Relaxed structures: NbRh

Biaxial strain was applied to NbRh in the (100) plane. Positive strain is tensile. The atoms and the rest of the lattice relaxed, so that the only stress is the imposed one.

NbRh (P4/mmm), -0.8% biaxial strain in the (100) plane, relaxed in r2SCAN (our DFT code):
{"group": "Pmmm", "cell": {"a": 2.827, "b": 2.87, "c": 3.82}, "sites": [["Nb", "1a", 0, 0, 0], ["Rh", "1h", 0.5, 0.5, 0.5]]}

NbRh (P4/mmm), -0.8% biaxial strain in the (100) plane, relaxed in PBEsol (our DFT code):
{"group": "Pmmm", "cell": {"a": 2.808, "b": 2.851, "c": 3.798}, "sites": [["Nb", "1a", 0, 0, 0], ["Rh", "1h", 0.5, 0.5, 0.5]]}

NbRh (P4/mmm), -0.8% biaxial strain in the (100) plane, relaxed in BEEF-vdW (VASP):
{"group": "Pmmm", "cell": {"a": 2.849, "b": 2.892, "c": 3.85}, "sites": [["Nb", "1a", 0, 0, 0], ["Rh", "1h", 0.5, 0.5, 0.5]]}

NbRh (P4/mmm), -0.8% biaxial strain in the (100) plane, relaxed in SCAN (VASP):
{"group": "Pmmm", "cell": {"a": 2.812, "b": 2.853, "c": 3.816}, "sites": [["Nb", "1a", 0, 0, 0], ["Rh", "1h", 0.5, 0.5, 0.5]]}

NbRh (P4/mmm), -0.8% biaxial strain in the (100) plane, relaxed in HSE06 (our DFT code):
{"group": "Pmmm", "cell": {"a": 2.811, "b": 2.848, "c": 3.804}, "sites": [["Nb", "1a", 0, 0, 0], ["Rh", "1h", 0.5, 0.5, 0.5]]}

NbRh (P4/mmm), -0.8% biaxial strain in the (100) plane, relaxed in LDA (SIESTA):
{"group": "Pmmm", "cell": {"a": 2.793, "b": 2.836, "c": 3.78}, "sites": [["Nb", "1a", 0, 0, 0], ["Rh", "1h", 0.5, 0.5, 0.5]]}

NbRh (P4/mmm), +0.8% biaxial strain in the (100) plane, relaxed in r2SCAN (our DFT code):
{"group": "Pmmm", "cell": {"a": 2.832, "b": 2.872, "c": 3.881}, "sites": [["Nb", "1a", 0, 0, 0], ["Rh", "1h", 0.5, 0.5, 0.5]]}

NbRh (P4/mmm), +0.8% biaxial strain in the (100) plane, relaxed in PBEsol (our DFT code):
{"group": "Pmmm", "cell": {"a": 2.812, "b": 2.853, "c": 3.859}, "sites": [["Nb", "1a", 0, 0, 0], ["Rh", "1h", 0.5, 0.5, 0.5]]}

NbRh (P4/mmm), +0.8% biaxial strain in the (100) plane, relaxed in BEEF-vdW (VASP):
{"group": "Pmmm", "cell": {"a": 2.854, "b": 2.895, "c": 3.912}, "sites": [["Nb", "1a", 0, 0, 0], ["Rh", "1h", 0.5, 0.5, 0.5]]}

NbRh (P4/mmm), +0.8% biaxial strain in the (100) plane, relaxed in SCAN (VASP):
{"group": "Pmmm", "cell": {"a": 2.819, "b": 2.857, "c": 3.878}, "sites": [["Nb", "1a", 0, 0, 0], ["Rh", "1h", 0.5, 0.5, 0.5]]}

NbRh (P4/mmm), +0.8% biaxial strain in the (100) plane, relaxed in HSE06 (our DFT code):
{"group": "Pmmm", "cell": {"a": 2.82, "b": 2.856, "c": 3.865}, "sites": [["Nb", "1a", 0, 0, 0], ["Rh", "1h", 0.5, 0.5, 0.5]]}

NbRh (P4/mmm), +0.8% biaxial strain in the (100) plane, relaxed in LDA (SIESTA):
{"group": "Pmmm", "cell": {"a": 2.796, "b": 2.838, "c": 3.841}, "sites": [["Nb", "1a", 0, 0, 0], ["Rh", "1h", 0.5, 0.5, 0.5]]}

NbRh (P4/mmm), +1.6% biaxial strain in the (100) plane, relaxed in r2SCAN (our DFT code):
{"group": "Pmmm", "cell": {"a": 2.816, "b": 2.895, "c": 3.912}, "sites": [["Nb", "1a", 0, 0, 0], ["Rh", "1h", 0.5, 0.5, 0.5]]}

NbRh (P4/mmm), +1.6% biaxial strain in the (100) plane, relaxed in PBEsol (our DFT code):
{"group": "Pmmm", "cell": {"a": 2.796, "b": 2.875, "c": 3.89}, "sites": [["Nb", "1a", 0, 0, 0], ["Rh", "1h", 0.5, 0.5, 0.5]]}

NbRh (P4/mmm), +1.6% biaxial strain in the (100) plane, relaxed in BEEF-vdW (VASP):
{"group": "Pmmm", "cell": {"a": 2.838, "b": 2.918, "c": 3.943}, "sites": [["Nb", "1a", 0, 0, 0], ["Rh", "1h", 0.5, 0.5, 0.5]]}

NbRh (P4/mmm), +1.6% biaxial strain in the (100) plane, relaxed in LDA (VASP):
{"group": "Pmmm", "cell": {"a": 2.777, "b": 2.857, "c": 3.867}, "sites": [["Nb", "1a", 0, 0, 0], ["Rh", "1h", 0.5, 0.5, 0.5]]}

NbRh (P4/mmm), +1.6% biaxial strain in the (100) plane, relaxed in SCAN (VASP):
{"group": "Pmmm", "cell": {"a": 2.804, "b": 2.88, "c": 3.908}, "sites": [["Nb", "1a", 0, 0, 0], ["Rh", "1h", 0.5, 0.5, 0.5]]}

NbRh (P4/mmm), +1.6% biaxial strain in the (100) plane, relaxed in HSE06 (our DFT code):
{"group": "Pmmm", "cell": {"a": 2.806, "b": 2.879, "c": 3.896}, "sites": [["Nb", "1a", 0, 0, 0], ["Rh", "1h", 0.5, 0.5, 0.5]]}

NbRh (P4/mmm), +1.6% biaxial strain in the (100) plane, other dimensions held, relaxed in r2SCAN (our DFT code):
{"group": "Pmmm", "cell": {"a": 2.85, "b": 2.895, "c": 3.912}, "sites": [["Nb", "1a", 0, 0, 0], ["Rh", "1h", 0.5, 0.5, 0.5]]}

NbRh (P4/mmm), +1.6% biaxial strain in the (100) plane, other dimensions held, relaxed in PBEsol (our DFT code):
{"group": "Pmmm", "cell": {"a": 2.83, "b": 2.875, "c": 3.89}, "sites": [["Nb", "1a", 0, 0, 0], ["Rh", "1h", 0.5, 0.5, 0.5]]}

NbRh (P4/mmm), +1.6% biaxial strain in the (100) plane, other dimensions held, relaxed in BEEF-vdW (VASP):
{"group": "Pmmm", "cell": {"a": 2.872, "b": 2.918, "c": 3.943}, "sites": [["Nb", "1a", 0, 0, 0], ["Rh", "1h", 0.5, 0.5, 0.5]]}

NbRh (P4/mmm), +1.6% biaxial strain in the (100) plane, other dimensions held, relaxed in SCAN (VASP):
{"group": "Pmmm", "cell": {"a": 2.834, "b": 2.88, "c": 3.908}, "sites": [["Nb", "1a", 0, 0, 0], ["Rh", "1h", 0.5, 0.5, 0.5]]}

NbRh (P4/mmm), +1.6% biaxial strain in the (100) plane, other dimensions held, relaxed in HSE06 (our DFT code):
{"group": "Pmmm", "cell": {"a": 2.834, "b": 2.879, "c": 3.896}, "sites": [["Nb", "1a", 0, 0, 0], ["Rh", "1h", 0.5, 0.5, 0.5]]}

NbRh (P4/mmm), +1.6% biaxial strain in the (100) plane, other dimensions held, relaxed in LDA (SIESTA):
{"group": "Pmmm", "cell": {"a": 2.815, "b": 2.86, "c": 3.872}, "sites": [["Nb", "1a", 0, 0, 0], ["Rh", "1h", 0.5, 0.5, 0.5]]}
